Relaxed structures: ScInO3

Films of ScInO3 with (11-20) faces were cut to different thicknesses. Each has the bulk's composition, and bare surfaces. The in-plane lattice was held at the bulk's, and all atoms relaxed.

ScInO3 (R3c), relaxed in LDA (VASP):
{"group": "R3c", "cell": {"a": 5.363, "c": 14.296}, "sites": [["In", "6a", 0, 0, 0.1409], ["O", "18b", 0.0435, 0.3607, 0.4182], ["Sc", "6a", 0, 0, 0.3544]]}

The (11-20) surface of ScInO3 (R3c), 5.4 Å film, relaxed in LDA (VASP):
20
Lattice="7.8142 0 0 -0.4518 5.665 0 0 0 17.8496" pbc="T T F"
O 4.84 3.325 6.666
O 3.038 0.532 6.874
In 2.977 4.254 7.303
Sc 4.74 1.473 7.485
O 6.825 1.029 7.842
In 6.211 4.43 7.838
O 0.408 4.543 7.794
Sc 1.253 0.86 8.164
O 2.131 2.685 8.23
O 4.39 5.192 8.602
O 4.616 2.36 9.248
O 1.905 5.517 9.619
Sc 1.027 3.693 9.686
In 6.437 1.598 10.011
O 6.599 3.861 10.008
O 0.634 1.71 10.056
Sc 4.514 4.306 10.364
In 3.203 1.422 10.547
O 2.813 3.365 10.975
O 5.066 0.493 11.184

The (11-20) surface of ScInO3 (R3c), 8.0 Å film, relaxed in LDA (VASP):
30
Lattice="7.8142 0 0 -0.4518 5.665 0 0 0 20.5313" pbc="T T F"
O 3.186 0.523 6.841
O 4.706 3.198 6.839
O 0.3 4.764 6.917
In 2.891 4.225 7.542
Sc 1.276 0.878 7.58
In 6.256 4.407 7.636
Sc 4.806 1.372 7.678
O 6.905 1.062 8.001
O 1.823 2.755 8.509
O 4.453 5.076 8.706
O 1.962 0.045 9.249
O 4.552 2.078 9.533
O 6.756 3.693 9.564
In 6.628 1.571 10.096
Sc 0.897 4.009 10.081
In 2.721 1.571 10.435
Sc 4.804 4.009 10.45
O 0.645 2.078 10.999
O 2.849 3.693 10.967
O 5.869 0.045 11.282
O 0.546 5.076 11.825
O 5.73 2.755 12.023
O 2.998 1.062 12.53
Sc 0.899 1.372 12.853
In 2.349 4.407 12.895
Sc 5.184 0.878 12.951
In 6.798 4.225 12.989
O 4.207 4.764 13.614
O 7.093 0.523 13.69
O 0.799 3.198 13.693

The (11-20) surface of ScInO3 (R3c), 10.7 Å film, relaxed in LDA (VASP):
40
Lattice="7.8142 0 0 -0.4518 5.665 0 0 0 23.213" pbc="T T F"
O 4.672 3.205 6.818
O 0.28 4.756 6.83
O 3.151 0.528 6.891
Sc 1.224 0.838 7.581
Sc 4.818 1.377 7.648
In 2.841 4.219 7.569
In 6.26 4.379 7.596
O 6.907 1.06 7.994
O 1.785 2.74 8.555
O 4.454 5.096 8.655
O 1.388 5.639 9.274
O 4.572 2.1 9.486
O 6.785 3.691 9.524
In 6.663 1.582 10.107
In 2.694 1.603 10.286
Sc 0.849 3.984 10.254
Sc 4.811 4.069 10.377
O 2.873 3.726 10.988
O 0.677 2.002 11.1
O 5.921 0.056 11.324
O 5.695 2.888 11.889
O 0.451 4.834 12.113
O 3.099 0.894 12.225
Sc 5.037 1.236 12.836
In 2.468 4.435 12.927
Sc 1.075 1.151 12.959
In 6.437 4.414 13.106
O 7.01 0.859 13.689
O 4.346 4.933 13.727
O 1.614 2.806 13.939
O 4.68 2.263 14.558
O 1.559 5.572 14.658
O 6.681 3.893 15.219
In 3.067 1.387 15.644
In 6.486 1.547 15.617
Sc 0.998 3.671 15.632
Sc 4.592 4.209 15.565
O 2.925 3.361 16.322
O 4.898 0.372 16.394
O 0.506 1.923 16.383
